Relaxed structures: B6N5P

One point defect at a time was put into B6N5P: P-on-B antisite (site 1 of 4); B vacancy (site 4 of 4); B-on-P antisite. The perfect cell has 48 atoms. Its lattice was held, and the atoms relaxed.

A neutral P-on-B antisite (site 1 of 4) in B6N5P (R3), 48-atom cell, relaxed in r2SCAN (VASP):
48
Lattice="-4.6293 2.6727 -4.4318 -4.6293 -2.6727 4.4318 0 5.3455 4.4318" pbc="T T T"
P -4.594 2.687 -3.875
B -6.889 1.363 -2.184
B -4.612 2.663 -2.062
N -3.076 2.628 -1.658
N -5.35 4.021 -1.665
N -5.407 1.347 -1.614
B -3.176 2.514 -0.068
B -5.242 4.033 -0.067
B -7.528 0.044 -0.043
B -2.877 0.039 -0.036
B -5.487 1.468 -0.032
B -5.404 6.522 -0.004
P -4.606 -0.032 0.546
N -2.298 1.347 0.517
N -4.661 2.669 0.498
P -2.338 3.996 0.526
P -6.976 4.067 0.528
N -6.925 1.363 0.568
N -4.612 5.325 0.573
B -4.636 2.633 2.122
B -6.934 1.339 2.232
B -2.299 1.298 2.156
B -9.255 2.657 2.199
B -2.293 3.995 2.335
B -4.613 5.323 2.262
B -4.62 -0.022 2.361
B -6.956 4.029 2.358
N -3.089 2.558 2.55
N -5.446 -1.324 2.79
N -3.073 -0.055 2.788
N -5.359 1.347 2.776
N -7.755 2.698 2.77
N -5.407 3.943 2.771
N -0.785 3.934 2.824
N -7.668 5.374 2.797
N -3.031 5.358 2.777
P -3.347 3.089 4.288
B -5.499 -1.204 4.374
B -3.16 -0.138 4.379
B -5.263 1.295 4.395
B -7.809 2.825 4.383
B -5.517 3.844 4.405
N -4.628 -0.015 4.955
N -6.972 4.028 4.958
N -2.139 4.144 5.117
N -4.836 2.594 5.159
B -6.946 4.012 6.619
B -4.703 2.646 6.722

A neutral P-on-B antisite (site 1 of 4) in B6N5P (R3), 48-atom cell, relaxed in PBEsol (VASP):
48
Lattice="-4.6178 2.6661 -4.4184 -4.6178 -2.6661 4.4184 0 5.3322 4.4184" pbc="T T T"
P -4.583 2.681 -3.865
B -6.874 1.359 -2.18
B -4.601 2.654 -2.05
N -3.067 2.622 -1.654
N -5.338 4.01 -1.661
N -5.392 1.341 -1.61
B -3.174 2.502 -0.07
B -5.223 4.022 -0.068
B -7.502 0.048 -0.045
B -2.858 0.041 -0.039
B -5.477 1.469 -0.034
B -5.392 6.496 -0.009
P -4.593 -0.033 0.544
N -2.293 1.347 0.517
N -4.65 2.662 0.495
P -2.331 3.986 0.522
P -6.96 4.06 0.526
N -6.907 1.361 0.57
N -4.6 5.309 0.577
B -4.623 2.627 2.114
B -6.917 1.336 2.229
B -2.288 1.289 2.151
B -2.286 3.981 2.335
B -4.602 5.309 2.258
B -4.607 -0.021 2.362
B -6.939 4.017 2.357
N -3.079 2.553 2.532
N -5.433 -1.319 2.782
N -3.063 -0.054 2.779
N -5.344 1.345 2.767
N -7.735 2.69 2.762
N -5.391 3.931 2.764
N -0.781 3.921 2.815
N -3.023 5.342 2.769
N -7.651 5.362 2.787
P -3.347 3.093 4.267
B -5.489 -1.193 4.359
B -3.153 -0.144 4.366
B -5.24 1.294 4.378
B -7.795 2.825 4.368
B -5.511 3.825 4.392
N -4.615 -0.015 4.943
N -6.959 4.021 4.944
N -2.128 4.143 5.1
N -4.841 2.589 5.152
B -4.614 -0.016 6.605
B -6.928 4.002 6.595
B -4.691 2.641 6.706

A neutral B vacancy (site 4 of 4) in B6N5P (R3), 48-atom cell, spin-polarized, relaxed in r2SCAN (VASP):
{"group": "R3", "cell": {"a": 9.259, "c": 13.295}, "sites": [["B", "3a", 0, 0, 0.5032], ["B", "3a", 0, 0, 0.8267], ["B", "9b", 0.0004, 0.5013, 0.5004], ["B", "9b", 0.0006, 0.498, 0.1651], ["B", "9b", 0.0181, 0.8518, 0.671], ["B", "9b", 0.0193, 0.3515, 0.6692], ["B", "9b", 0.1394, 0.6689, 0.671], ["B", "9b", 0.1618, 0.1446, 0.3384], ["B", "9b", 0.1645, 0.83, 0.1546], ["N", "3a", 0, 0, 0.3078], ["N", "3a", 0, 0, 0.6281], ["N", "9b", 0.0011, 0.4991, 0.2895], ["N", "9b", 0.002, 0.8399, 0.4603], ["N", "9b", 0.0023, 0.8384, 0.7923], ["N", "9b", 0.0068, 0.3381, 0.7896], ["N", "9b", 0.1323, 0.6701, 0.7823], ["N", "9b", 0.1669, 0.3345, 0.9584], ["P", "3a", 0, 0, 0.9685], ["P", "9b", 0.0018, 0.5014, 0.9582]]}

A neutral B vacancy (site 4 of 4) in B6N5P (R3), 48-atom cell, spin-polarized, relaxed in PBEsol (VASP):
{"group": "R3", "cell": {"a": 9.236, "c": 13.255}, "sites": [["B", "3a", 0, 0, 0.5036], ["B", "3a", 0, 0, 0.8258], ["B", "9b", 0.0002, 0.4978, 0.1648], ["B", "9b", 0.0192, 0.8524, 0.6713], ["B", "9b", 0.0201, 0.3524, 0.6694], ["B", "9b", 0.1391, 0.6689, 0.6714], ["B", "9b", 0.1623, 0.1435, 0.339], ["B", "9b", 0.1635, 0.83, 0.1537], ["B", "9b", 0.1652, 0.8317, 0.8337], ["N", "3a", 0, 0, 0.3086], ["N", "3a", 0, 0, 0.6279], ["N", "9b", 0.0009, 0.4988, 0.2893], ["N", "9b", 0.0024, 0.8384, 0.792], ["N", "9b", 0.0024, 0.8399, 0.4606], ["N", "9b", 0.0065, 0.3379, 0.7897], ["N", "9b", 0.1336, 0.6703, 0.7827], ["N", "9b", 0.1668, 0.3343, 0.9584], ["P", "3a", 0, 0, 0.9669], ["P", "9b", 0.0018, 0.5016, 0.9583]]}

A neutral B-on-P antisite in B6N5P (R3), 48-atom cell, spin-polarized, relaxed in r2SCAN (VASP):
{"group": "R3", "cell": {"a": 9.259, "c": 13.295}, "sites": [["B", "3a", 0, 0, 0.1637], ["B", "3a", 0, 0, 0.5018], ["B", "3a", 0, 0, 0.8304], ["B", "3a", 0, 0, 0.9523], ["B", "9b", 0.0009, 0.4998, 0.8217], ["B", "9b", 0.0014, 0.5003, 0.5014], ["B", "9b", 0.0204, 0.8504, 0.6717], ["B", "9b", 0.0205, 0.3517, 0.6698], ["B", "9b", 0.158, 0.6685, 0.6705], ["B", "9b", 0.1663, 0.1478, 0.3375], ["B", "9b", 0.1673, 0.8313, 0.4986], ["N", "3a", 0, 0, 0.2911], ["N", "3a", 0, 0, 0.6278], ["N", "9b", 0.0054, 0.3351, 0.7907], ["N", "9b", 0.0059, 0.8357, 0.7917], ["N", "9b", 0.0059, 0.5022, 0.6271], ["N", "9b", 0.1643, 0.1612, 0.4577], ["N", "9b", 0.1666, 0.6696, 0.7897], ["N", "9b", 0.1694, 0.3396, 0.6243], ["P", "9b", 0.1661, 0.8328, 0.2918]]}

A neutral B-on-P antisite in B6N5P (R3), 48-atom cell, spin-polarized, relaxed in PBEsol (VASP):
{"group": "R3", "cell": {"a": 9.236, "c": 13.255}, "sites": [["B", "3a", 0, 0, 0.1639], ["B", "3a", 0, 0, 0.5022], ["B", "3a", 0, 0, 0.8303], ["B", "3a", 0, 0, 0.9531], ["B", "9b", 0.001, 0.5, 0.8211], ["B", "9b", 0.0011, 0.5003, 0.5018], ["B", "9b", 0.0212, 0.3524, 0.6701], ["B", "9b", 0.0216, 0.8513, 0.6719], ["B", "9b", 0.1584, 0.6686, 0.6703], ["B", "9b", 0.1664, 0.1469, 0.3376], ["B", "9b", 0.1673, 0.8315, 0.4984], ["N", "3a", 0, 0, 0.2908], ["N", "3a", 0, 0, 0.6277], ["N", "9b", 0.0054, 0.3351, 0.7907], ["N", "9b", 0.0058, 0.5021, 0.627], ["N", "9b", 0.0058, 0.8358, 0.7917], ["N", "9b", 0.1642, 0.1613, 0.4577], ["N", "9b", 0.1667, 0.6698, 0.7898], ["N", "9b", 0.1693, 0.3395, 0.6239], ["P", "9b", 0.166, 0.8326, 0.2919]]}
